Relaxed structures: MoReS2Se2

Biaxial strain was applied to a sheet of MoReS2Se2 in its plane. Positive strain is tensile. Only the atoms relaxed in the strained cells.

A sheet of MoReS2Se2, relaxed in PBE (VASP):
6
Lattice="3.1937 0 0 0 5.6504 0 0 0 16.4875" pbc="T T F"
Se 2.395 2.258 6.492
S 0.798 5.071 6.873
Re 2.395 0.516 8.305
Mo 0.798 3.063 8.306
S 2.395 2.258 9.915
Se 0.798 5.064 9.964

A sheet of MoReS2Se2, -1.6% biaxial strain in its plane, relaxed in PBE (VASP):
6
Lattice="3.1427 0 0 0 5.5644 0 0 0 16.4875" pbc="T T F"
Se 2.357 2.222 6.463
S 0.786 4.991 6.85
Re 2.357 0.513 8.304
Mo 0.786 3.016 8.306
S 2.357 2.226 9.943
Se 0.786 4.985 9.988

A sheet of MoReS2Se2, -0.8% biaxial strain in its plane, relaxed in PBE (VASP):
6
Lattice="3.1682 0 0 0 5.6096 0 0 0 16.4875" pbc="T T F"
Se 2.376 2.241 6.476
S 0.792 5.032 6.863
Re 2.376 0.517 8.305
Mo 0.792 3.039 8.306
S 2.376 2.243 9.93
Se 0.792 5.026 9.975

A sheet of MoReS2Se2, +0.8% biaxial strain in its plane, relaxed in PBE (VASP):
6
Lattice="3.2193 0 0 0 5.7001 0 0 0 16.4875" pbc="T T F"
Se 2.415 2.279 6.509
S 0.805 5.117 6.885
Re 2.415 0.516 8.306
Mo 0.805 3.093 8.306
S 2.415 2.277 9.897
Se 0.805 5.109 9.952

A sheet of MoReS2Se2, +1.6% biaxial strain in its plane, relaxed in PBE (VASP):
6
Lattice="3.2449 0 0 0 5.7453 0 0 0 16.4875" pbc="T T F"
Se 2.434 2.295 6.53
S 0.811 5.161 6.894
Re 2.434 0.51 8.306
Mo 0.811 3.126 8.306
S 2.434 2.292 9.875
Se 0.811 5.153 9.943
